Relaxed structures from a DFT study of H on O's site in Pb2ZrTiO6 (R3m)

They can include metastable forms and reference structures, such as a clean host or a free molecule. Learned potentials proposed many of the starting structures, and made any amorphous part.

A periodic cell (HO35Pb12Ti6Zr6, charge +1), relaxed in HSE06:
60
Lattice="5.7339 -6.621 -4.7477 -2.867 8.2762 -4.7477 5.7339 6.621 4.7477" pbc="T T T"
O 4.146 2.458 -7.577
Ti 2.91 1.678 -6.232
H 1.511 5.822 -5.368
O 5.667 -1.656 -5.334
O 2.713 3.349 -5.301
O 4.278 5.801 -5.302
O 7.167 5.824 -5.319
O 4.187 0.839 -5.222
Pb 3.038 -1.563 -4.874
Pb 5.901 3.235 -4.797
Pb 0.097 3.282 -4.799
Zr 5.793 -0.012 -3.885
Zr 8.644 4.965 -3.895
Zr 2.995 4.929 -3.847
O 4.254 -0.894 -2.867
O 7.249 -0.947 -2.871
O 5.738 1.729 -2.869
O 7.057 4.103 -2.885
O 1.269 4.232 -2.937
O 2.714 6.717 -2.904
O 4.184 9.048 -2.857
O 7.163 8.987 -2.89
O 1.498 9.122 -2.882
O 2.994 -3.221 -2.775
O 4.334 4.016 -2.791
O 8.5 6.691 -2.832
Pb 5.625 -3.221 -2.456
Pb 3.099 1.671 -2.453
Pb 0.193 6.494 -2.507
Pb 5.933 6.71 -2.483
Pb 8.686 1.726 -2.44
Ti 2.677 -1.599 -1.613
Ti 8.572 -1.622 -1.479
Ti 0.021 3.271 -1.505
Ti 5.791 3.35 -1.468
Ti 2.899 8.258 -1.507
O 2.959 -0.036 -0.554
O 8.625 -0.007 -0.555
O 1.472 2.528 -0.588
O 7.221 2.516 -0.563
O 1.387 7.467 -0.587
O 7.116 7.462 -0.574
O 2.748 9.92 -0.564
O 4.371 2.445 -0.544
O 10.092 2.444 -0.532
O 5.726 4.956 -0.534
O 4.242 7.457 -0.54
O 4.415 12.412 -0.464
Pb 11.296 0.001 -0.019
Pb 5.649 0.059 -0.031
Pb 2.935 4.916 -0.006
Zr 2.781 1.603 0.856
Zr 8.543 1.703 0.906
Zr 5.721 6.636 0.853
O 2.976 3.378 1.86
O 7.241 5.746 1.913
O 4.217 5.77 1.88
O 5.74 8.396 1.865
O 4.286 10.641 1.94
Pb 5.439 3.193 2.231

A periodic cell (HO35Pb12Ti6Zr6, charge -1), relaxed in HSE06:
60
Lattice="5.7339 -6.621 -4.7477 -2.867 8.2762 -4.7477 5.7339 6.621 4.7477" pbc="T T T"
O 4.18 2.392 -7.543
Ti 2.93 1.65 -6.173
O 5.862 -1.623 -5.31
O 4.258 5.883 -5.303
O 7.181 5.85 -5.309
O 4.264 0.774 -5.218
O 2.883 3.212 -5.163
Pb 0.203 3.51 -4.97
H 1.384 6.376 -4.936
Pb 5.957 3.15 -4.832
Pb 8.414 8.221 -4.771
Zr 5.695 -0.065 -3.885
Zr 8.683 4.925 -3.9
Zr 3.028 4.965 -3.859
O 1.305 4.301 -3.022
O 1.629 -0.781 -2.869
O 7.373 -0.754 -2.891
O 5.834 1.75 -2.876
O 7.072 4.186 -2.9
O 8.46 6.716 -2.9
O 1.45 9.118 -2.901
O 0.196 1.757 -2.784
O 2.816 6.72 -2.771
O 4.173 9.12 -2.764
O 7.193 9.156 -2.815
O 4.379 4.121 -2.747
O 4.428 -0.966 -2.62
Pb 8.481 1.479 -2.519
Pb 2.664 1.586 -2.466
Pb 0.176 6.526 -2.475
Pb 6.003 6.506 -2.464
Pb 5.313 -3.345 -2.447
Ti 2.864 -1.677 -1.535
Ti 8.581 -1.692 -1.504
Ti -0.076 3.289 -1.52
Ti 5.695 3.272 -1.508
Ti 2.956 8.205 -1.502
O 8.692 0.011 -0.555
O 2.84 0.163 -0.575
O 7.257 2.517 -0.643
O 1.555 2.665 -0.597
O 7.168 7.422 -0.588
O 2.718 9.96 -0.559
O 4.423 2.528 -0.458
O 10.149 2.474 -0.505
O 5.896 4.963 -0.527
O 1.392 7.541 -0.536
O 4.242 7.455 -0.457
O 4.487 12.349 -0.431
Pb 8.386 4.835 -0.154
Pb 5.402 -0.015 -0.129
Pb 2.785 4.897 -0.056
Zr 8.481 1.593 0.845
Zr 2.7 1.645 0.878
Zr 5.735 6.646 0.89
O 8.543 3.437 1.706
O 2.978 3.446 1.899
O 4.304 5.791 1.942
O 4.357 10.709 1.986
Pb 5.492 3.131 2.208

A periodic cell (HO35Pb12Ti6Zr6, atomic moments summing to 0.9 μB), relaxed in HSE06:
60
Lattice="5.7339 -6.621 -4.7477 -2.867 8.2762 -4.7477 5.7339 6.621 4.7477" pbc="T T T"
O 4.146 2.484 -7.565
Ti 2.907 1.668 -6.227
O 5.683 -1.646 -5.339
O 2.703 3.364 -5.313
H 1.52 5.822 -5.346
O 4.268 5.804 -5.318
O 7.172 5.823 -5.316
O 4.196 0.868 -5.214
Pb 2.918 -1.643 -4.774
Pb 5.891 3.233 -4.783
Pb 0.08 3.28 -4.795
Zr 5.774 -0.014 -3.886
Zr 2.986 4.925 -3.856
Zr 8.653 4.971 -3.885
O 7.266 -0.924 -2.891
O 5.744 1.734 -2.872
O 7.058 4.099 -2.9
O 1.257 4.251 -2.948
O 2.695 6.726 -2.92
O 4.185 9.031 -2.858
O 7.186 8.991 -2.913
O 1.516 9.159 -2.864
O 4.295 -0.914 -2.826
O 4.355 4.063 -2.804
O 8.518 6.704 -2.831
Pb 5.601 -3.275 -2.473
Pb 8.681 1.719 -2.456
Pb 0.174 6.488 -2.494
Pb 5.92 6.674 -2.461
Pb 2.97 1.567 -2.408
Ti 2.797 -1.684 -1.548
Ti 8.563 -1.643 -1.496
Ti 0.008 3.288 -1.503
Ti 5.767 3.331 -1.485
Ti 2.9 8.262 -1.505
O 8.637 -0.014 -0.581
O 10.106 2.412 -0.56
O 7.223 2.505 -0.597
O 1.472 2.574 -0.571
O 5.768 4.973 -0.558
O 4.241 7.447 -0.553
O 1.382 7.472 -0.591
O 7.103 7.494 -0.596
O 2.763 9.915 -0.554
O 2.962 0.104 -0.529
O 4.376 2.506 -0.523
O 4.403 12.368 -0.425
Pb 11.331 -0.023 -0.026
Pb 5.579 0.054 -0.039
Pb 2.948 4.938 -0.009
Zr 2.781 1.624 0.873
Zr 8.537 1.64 0.865
Zr 5.764 6.621 0.872
O 8.713 3.373 1.839
O 2.987 3.421 1.872
O 4.239 5.775 1.88
O 7.299 5.815 1.861
O 5.783 8.411 1.856
O 4.291 10.621 1.937
Pb 5.482 3.21 2.262

A periodic cell (HO35Pb12Ti6Zr6, charge +1), relaxed in DD-RSH-CAM:
60
Lattice="5.7339 -6.621 -4.7477 -2.867 8.2762 -4.7477 5.7339 6.621 4.7477" pbc="T T T"
O 4.147 2.462 -7.584
Ti 2.916 1.681 -6.231
H 1.515 5.818 -5.373
O 5.665 -1.663 -5.337
O 2.743 3.338 -5.298
O 4.297 5.792 -5.293
O 7.18 5.833 -5.328
O 4.187 0.814 -5.242
Pb 3.034 -1.572 -4.866
Pb 5.907 3.219 -4.771
Pb 0.096 3.29 -4.769
Zr 5.791 -0.021 -3.876
Zr 8.648 4.977 -3.891
Zr 3.004 4.927 -3.843
O 7.229 -0.977 -2.862
O 4.228 -0.898 -2.896
O 5.701 1.709 -2.866
O 7.069 4.079 -2.887
O 1.284 4.21 -2.934
O 2.734 6.708 -2.89
O 7.175 9.017 -2.896
O 1.487 9.084 -2.9
O 4.18 9.05 -2.869
O 2.977 -3.217 -2.776
O 4.346 4.009 -2.802
O 8.485 6.707 -2.846
Pb 0.209 6.496 -2.491
Pb 5.938 6.731 -2.464
Pb 5.65 -3.225 -2.417
Pb 3.116 1.67 -2.434
Pb 8.699 1.734 -2.418
Ti 2.662 -1.59 -1.625
Ti 8.58 -1.617 -1.479
Ti 0.022 3.278 -1.509
Ti 5.791 3.351 -1.469
Ti 2.898 8.262 -1.508
O 2.958 -0.025 -0.578
O 8.648 -0.005 -0.562
O 1.453 2.534 -0.57
O 4.351 2.455 -0.559
O 7.208 2.512 -0.557
O 10.061 2.475 -0.555
O 1.39 7.473 -0.578
O 4.247 7.459 -0.563
O 7.113 7.484 -0.574
O 2.754 9.925 -0.578
O 5.719 4.951 -0.541
O 4.411 12.425 -0.472
Pb 11.302 0.009 -0.002
Pb 5.661 0.055 -0.011
Pb 2.929 4.903 0.01
Zr 5.712 6.634 0.846
Zr 2.786 1.597 0.853
Zr 8.545 1.717 0.909
O 2.997 3.37 1.857
O 7.208 5.727 1.906
O 4.193 5.773 1.852
O 5.693 8.383 1.869
O 4.309 10.668 1.912
Pb 5.45 3.208 2.251

A periodic cell (HO35Pb12Ti6Zr6, charge -1), relaxed in DD-RSH-CAM:
60
Lattice="5.7339 -6.621 -4.7477 -2.867 8.2762 -4.7477 5.7339 6.621 4.7477" pbc="T T T"
O 4.171 2.399 -7.542
Ti 2.949 1.652 -6.159
O 5.842 -1.62 -5.335
O 4.274 5.874 -5.306
O 7.192 5.869 -5.31
O 4.266 0.796 -5.203
O 2.897 3.227 -5.176
Pb 0.21 3.519 -4.943
H 1.374 6.389 -4.944
Pb 5.969 3.138 -4.809
Pb 8.419 8.218 -4.742
Zr 5.701 -0.07 -3.88
Zr 8.693 4.929 -3.894
Zr 3.056 4.967 -3.847
O 1.324 4.278 -3.041
O 1.628 -0.787 -2.888
O 7.368 -0.777 -2.899
O 5.86 1.738 -2.861
O 7.077 4.169 -2.927
O 8.483 6.712 -2.878
O 1.434 9.113 -2.915
O 0.173 1.75 -2.79
O 4.418 4.132 -2.76
O 2.781 6.716 -2.781
O 4.143 9.1 -2.8
O 7.176 9.134 -2.848
O 4.403 -0.981 -2.663
Pb 8.486 1.491 -2.491
Pb 0.212 6.525 -2.464
Pb 5.288 -3.344 -2.432
Pb 2.647 1.59 -2.437
Pb 6.029 6.504 -2.44
Ti 2.865 -1.674 -1.532
Ti 8.58 -1.69 -1.502
Ti -0.088 3.291 -1.526
Ti 5.708 3.279 -1.506
Ti 2.954 8.203 -1.498
O 8.681 0.021 -0.579
O 2.854 0.181 -0.576
O 7.249 2.527 -0.631
O 1.519 2.652 -0.601
O 7.18 7.441 -0.585
O 1.394 7.537 -0.552
O 2.736 9.952 -0.57
O 10.122 2.499 -0.526
O 4.424 2.555 -0.469
O 5.894 4.958 -0.541
O 4.231 7.439 -0.47
O 4.477 12.359 -0.437
Pb 5.384 -0.002 -0.1
Pb 8.386 4.827 -0.12
Pb 2.806 4.904 -0.021
Zr 8.469 1.591 0.849
Zr 2.693 1.648 0.886
Zr 5.738 6.649 0.891
O 8.536 3.42 1.719
O 2.976 3.444 1.902
O 4.311 5.775 1.931
O 4.37 10.693 1.947
Pb 5.479 3.142 2.233

A periodic cell (HO35Pb12Ti6Zr6, atomic moments summing to 0.9 μB), relaxed in DD-RSH-CAM:
60
Lattice="5.7339 -6.621 -4.7477 -2.867 8.2762 -4.7477 5.7339 6.621 4.7477" pbc="T T T"
O 4.15 2.48 -7.574
Ti 2.915 1.668 -6.228
O 5.684 -1.656 -5.346
O 2.752 3.35 -5.306
H 1.521 5.797 -5.331
O 4.28 5.808 -5.302
O 7.159 5.827 -5.317
O 4.191 0.837 -5.236
Pb 2.901 -1.654 -4.767
Pb 0.091 3.3 -4.765
Pb 8.486 8.253 -4.755
Pb 5.895 3.215 -4.75
Zr 5.76 -0.029 -3.878
Zr 8.649 4.973 -3.885
Zr 3.012 4.914 -3.84
O 7.236 -0.958 -2.882
O 5.712 1.711 -2.864
O 7.077 4.058 -2.895
O 1.287 4.234 -2.934
O 2.719 6.711 -2.903
O 8.5 6.716 -2.85
O 4.189 9.036 -2.872
O 7.203 9.02 -2.922
O 1.523 9.138 -2.881
O 4.265 -0.913 -2.845
O 4.385 4.061 -2.805
Pb 0.198 6.477 -2.458
Pb 5.63 -3.287 -2.442
Pb 2.987 1.575 -2.378
Pb 8.682 1.726 -2.429
Pb 5.922 6.681 -2.443
Ti 2.756 -1.663 -1.578
Ti 8.562 -1.639 -1.494
Ti 0.013 3.288 -1.503
Ti 5.772 3.337 -1.477
Ti 2.897 8.267 -1.51
O 8.648 -0.006 -0.595
O 10.082 2.438 -0.595
O 7.214 2.495 -0.588
O 5.795 4.973 -0.558
O 1.392 7.479 -0.579
O 4.245 7.453 -0.586
O 7.108 7.514 -0.6
O 2.761 9.914 -0.57
O 2.932 0.12 -0.534
O 4.368 2.515 -0.534
O 1.453 2.573 -0.548
O 4.313 12.369 -0.492
Pb 5.619 0.046 -0.006
Pb 2.927 4.926 0.011
Zr 2.788 1.624 0.878
Zr 8.548 1.645 0.864
Zr 5.741 6.641 0.857
O 8.722 3.38 1.815
O 4.209 5.78 1.847
O 7.261 5.831 1.82
O 5.768 8.422 1.846
O 2.989 3.419 1.875
O 4.327 10.655 1.901
Pb 5.488 3.232 2.299
